Relaxed structures: Pt3Te4

In Pt3Te4, one Pt atom in 12 (next to 3 Pt and 3 Te) was replaced by Li or Al. All runs used one cell of 28 atoms, in which the atoms and the lattice relaxed.

Pt3Te4 (R-3m), relaxed in HSE12s:
{"group": "R-3m", "cell": {"a": 3.997, "c": 36.142}, "sites": [["Pt", "3a", 0, 0, 0], ["Pt", "6c", 0, 0, 0.1467], ["Te", "6c", 0, 0, 0.2958], ["Te", "6c", 0, 0, 0.4472]]}

Li substituting for Pt (next to 3 Pt and 3 Te) in Pt3Te4 (R-3m), 1 in 12, relaxed in r2SCAN:
{"group": "R3m", "cell": {"a": 8.066, "c": 36.443}, "sites": [["Li", "3a", 0, 0, 0.8501], ["Pt", "3a", 0, 0, 0.1478], ["Pt", "3a", 0, 0, 0.9995], ["Pt", "9b", 0.0074, 0.5037, 0.1464], ["Pt", "9b", 0.167, 0.334, 0.3329], ["Pt", "9b", 0.1671, 0.3341, 0.1868], ["Te", "3a", 0, 0, 0.2948], ["Te", "3a", 0, 0, 0.4472], ["Te", "3a", 0, 0, 0.5536], ["Te", "3a", 0, 0, 0.7043], ["Te", "9b", 0.0008, 0.5004, 0.2953], ["Te", "9b", 0.0016, 0.5008, 0.4483], ["Te", "9b", 0.1671, 0.3341, 0.0369], ["Te", "9b", 0.1703, 0.3406, 0.8876]]}

Li substituting for Pt (next to 3 Pt and 3 Te) in Pt3Te4 (R-3m), 1 in 12, relaxed in PBEsol:
{"group": "R3m", "cell": {"a": 8.036, "c": 34.721}, "sites": [["Li", "3a", 0, 0, 0.8475], ["Pt", "3a", 0, 0, 0.1473], ["Pt", "3a", 0, 0, 0.9998], ["Pt", "9b", 0.0075, 0.5037, 0.1466], ["Pt", "9b", 0.1667, 0.3334, 0.1874], ["Pt", "9b", 0.1669, 0.3338, 0.3332], ["Te", "3a", 0, 0, 0.2934], ["Te", "3a", 0, 0, 0.4444], ["Te", "3a", 0, 0, 0.5555], ["Te", "3a", 0, 0, 0.7059], ["Te", "9b", 0.0006, 0.5003, 0.2941], ["Te", "9b", 0.0022, 0.5011, 0.4466], ["Te", "9b", 0.1671, 0.3341, 0.0387], ["Te", "9b", 0.1674, 0.3349, 0.8888]]}

Li substituting for Pt (next to 3 Pt and 3 Te) in Pt3Te4 (R-3m), 1 in 12, relaxed in HSE06:
{"group": "R3m", "cell": {"a": 8.051, "c": 35.723}, "sites": [["Li", "3a", 0, 0, 0.8516], ["Pt", "3a", 0, 0, 0.1474], ["Pt", "3a", 0, 0, 0.9996], ["Pt", "9b", 0.0037, 0.5019, 0.1465], ["Pt", "9b", 0.167, 0.3341, 0.333], ["Pt", "9b", 0.1672, 0.3345, 0.1864], ["Te", "3a", 0, 0, 0.2947], ["Te", "3a", 0, 0, 0.4486], ["Te", "3a", 0, 0, 0.5539], ["Te", "3a", 0, 0, 0.7045], ["Te", "9b", 0.0009, 0.5004, 0.2952], ["Te", "9b", 0.0013, 0.5006, 0.4476], ["Te", "9b", 0.1672, 0.3343, 0.0371], ["Te", "9b", 0.171, 0.3419, 0.8876]]}

Li substituting for Pt (next to 3 Pt and 3 Te) in Pt3Te4 (R-3m), 1 in 12, relaxed in HSE12s:
{"group": "R3m", "cell": {"a": 8.042, "c": 35.706}, "sites": [["Li", "3a", 0, 0, 0.1479], ["Pt", "3a", 0, 0, 0.0004], ["Pt", "3a", 0, 0, 0.8527], ["Pt", "9b", 0.0008, 0.5004, 0.0004], ["Pt", "9b", 0.0012, 0.5006, 0.147], ["Pt", "9b", 0.1684, 0.3368, 0.1869], ["Te", "3a", 0, 0, 0.2956], ["Te", "3a", 0, 0, 0.4463], ["Te", "3a", 0, 0, 0.5511], ["Te", "3a", 0, 0, 0.7053], ["Te", "9b", 0.0011, 0.5005, 0.2963], ["Te", "9b", 0.0094, 0.5047, 0.4458], ["Te", "9b", 0.1671, 0.3341, 0.0381], ["Te", "9b", 0.1672, 0.3345, 0.8857]]}

Al substituting for Pt (next to 3 Pt and 3 Te) in Pt3Te4 (R-3m), 1 in 12, relaxed in r2SCAN:
{"group": "R3m", "cell": {"a": 8.052, "c": 36.784}, "sites": [["Al", "3a", 0, 0, 0.8462], ["Pt", "3a", 0, 0, 0.0001], ["Pt", "3a", 0, 0, 0.1474], ["Pt", "9b", 0, 0.5, 0.0003], ["Pt", "9b", 0.1669, 0.3337, 0.4803], ["Pt", "9b", 0.1671, 0.3342, 0.1865], ["Te", "3a", 0, 0, 0.2961], ["Te", "3a", 0, 0, 0.4468], ["Te", "3a", 0, 0, 0.5534], ["Te", "3a", 0, 0, 0.7044], ["Te", "9b", 0.0007, 0.5003, 0.2962], ["Te", "9b", 0.1667, 0.3334, 0.0375], ["Te", "9b", 0.1668, 0.3337, 0.7809], ["Te", "9b", 0.1675, 0.3351, 0.8868]]}

Al substituting for Pt (next to 3 Pt and 3 Te) in Pt3Te4 (R-3m), 1 in 12, relaxed in PBEsol:
{"group": "R3m", "cell": {"a": 8.026, "c": 34.973}, "sites": [["Al", "3a", 0, 0, 0.8456], ["Pt", "3a", 0, 0, 0.147], ["Pt", "3a", 0, 0, 0.9999], ["Pt", "9b", 0.0003, 0.5001, 0.1468], ["Pt", "9b", 0.1667, 0.3334, 0.3335], ["Pt", "9b", 0.1667, 0.3335, 0.1872], ["Te", "3a", 0, 0, 0.2943], ["Te", "3a", 0, 0, 0.4441], ["Te", "3a", 0, 0, 0.5552], ["Te", "3a", 0, 0, 0.7059], ["Te", "9b", 0.0009, 0.5004, 0.2946], ["Te", "9b", 0.1667, 0.3334, 0.0389], ["Te", "9b", 0.167, 0.334, 0.779], ["Te", "9b", 0.1679, 0.3358, 0.8892]]}

Al substituting for Pt (next to 3 Pt and 3 Te) in Pt3Te4 (R-3m), 1 in 12, relaxed in HSE06:
{"group": "R3m", "cell": {"a": 8.044, "c": 36.021}, "sites": [["Al", "3a", 0, 0, 0.1528], ["Pt", "3a", 0, 0, 0.8529], ["Pt", "3a", 0, 0, 0.9999], ["Pt", "9b", 0.0011, 0.5005, 0.147], ["Pt", "9b", 0.0018, 0.5009, 0.853], ["Pt", "9b", 0.1667, 0.3334, 0.3332], ["Te", "3a", 0, 0, 0.2955], ["Te", "3a", 0, 0, 0.4463], ["Te", "3a", 0, 0, 0.5522], ["Te", "3a", 0, 0, 0.7042], ["Te", "9b", 0.0001, 0.5001, 0.5527], ["Te", "9b", 0.0002, 0.5001, 0.2958], ["Te", "9b", 0.0029, 0.5014, 0.4464], ["Te", "9b", 0.167, 0.3341, 0.0373]]}

Al substituting for Pt (next to 3 Pt and 3 Te) in Pt3Te4 (R-3m), 1 in 12, relaxed in HSE12s:
{"group": "R3m", "cell": {"a": 8.033, "c": 36.027}, "sites": [["Al", "3a", 0, 0, 0.1525], ["Pt", "3a", 0, 0, 0.8529], ["Pt", "3a", 0, 0, 0.9999], ["Pt", "9b", 0.001, 0.5005, 0.1471], ["Pt", "9b", 0.0021, 0.501, 0.8531], ["Pt", "9b", 0.1667, 0.3334, 0.3332], ["Te", "3a", 0, 0, 0.2956], ["Te", "3a", 0, 0, 0.4465], ["Te", "3a", 0, 0, 0.5519], ["Te", "3a", 0, 0, 0.7041], ["Te", "9b", 0.0001, 0.5, 0.5526], ["Te", "9b", 0.0003, 0.5001, 0.2958], ["Te", "9b", 0.0031, 0.5016, 0.4465], ["Te", "9b", 0.167, 0.3341, 0.0373]]}
